Relaxed structures: MgPb2SnSe2S2

In MgPb2SnSe2S2, a fraction x of the Mg atoms was replaced by Zn. Every composition used one cell of 16 atoms with 2 of these sites, and the atoms and the lattice relaxed.

MgPb2SnSe2S2 (P21/m), relaxed in PBEsol (VASP):
{"group": "P2_1/m", "cell": {"a": 7.162, "b": 4.091, "c": 13.646, "beta": 100.5}, "sites": [["Mg", "2e", 0.0055, 0.25, 0.2643], ["Pb", "2e", 0.2437, 0.75, 0.4985], ["Pb", "2e", 0.2475, 0.25, 0.0026], ["S", "2e", 0.1036, 0.25, 0.636], ["S", "2e", 0.3474, 0.25, 0.3717], ["Se", "2e", 0.118, 0.75, 0.1434], ["Se", "2e", 0.3554, 0.75, 0.8612], ["Sn", "2e", 0.4998, 0.75, 0.2585]]}
